Relaxed structures: Ge2Ga2Te5

Biaxial strain was applied to Ge2Ga2Te5 in the (0001) plane. Positive strain is tensile. Indices refer to the conventional cell of the ordered crystal (P-3m1). The atoms and the rest of the lattice relaxed, so that the only stress is the imposed one.

Ge2Ga2Te5 (P-3m1), -1.5% biaxial strain in the (0001) plane, relaxed in rev-vdW-DF2 (VASP):
{"group": "P-3m1", "cell": {"a": 4.06, "c": 16.871}, "sites": [["Ga", "2c", 0, 0, 0.326], ["Ge", "2d", "1/3", "2/3", 0.892], ["Te", "1a", 0, 0, 0], ["Te", "2d", "1/3", "2/3", 0.2077], ["Te", "2d", "1/3", "2/3", 0.5913]]}

Ge2Ga2Te5 (P-3m1), +1.5% biaxial strain in the (0001) plane, relaxed in rev-vdW-DF2 (VASP):
{"group": "P-3m1", "cell": {"a": 4.183, "c": 16.302}, "sites": [["Ga", "2c", 0, 0, 0.3278], ["Ge", "2d", "1/3", "2/3", 0.8923], ["Te", "1a", 0, 0, 0], ["Te", "2d", "1/3", "2/3", 0.2082], ["Te", "2d", "1/3", "2/3", 0.5893]]}

Ge2Ga2Te5 (P-3m1), +3% biaxial strain in the (0001) plane, relaxed in rev-vdW-DF2 (VASP):
{"group": "P-3m1", "cell": {"a": 4.245, "c": 15.887}, "sites": [["Ga", "2c", 0, 0, 0.331], ["Ge", "2d", "1/3", "2/3", 0.8915], ["Te", "1a", 0, 0, 0], ["Te", "2d", "1/3", "2/3", 0.2103], ["Te", "2d", "1/3", "2/3", 0.5847]]}

Ge2Ga2Te5 (P-3m1), +3% biaxial strain in the (0001) plane, other dimensions held, relaxed in rev-vdW-DF2 (VASP):
{"group": "P-3m1", "cell": {"a": 4.245, "c": 16.615}, "sites": [["Ga", "2c", 0, 0, 0.3228], ["Ge", "2d", "1/3", "2/3", 0.8944], ["Te", "1a", 0, 0, 0], ["Te", "2d", "1/3", "2/3", 0.2035], ["Te", "2d", "1/3", "2/3", 0.5972]]}
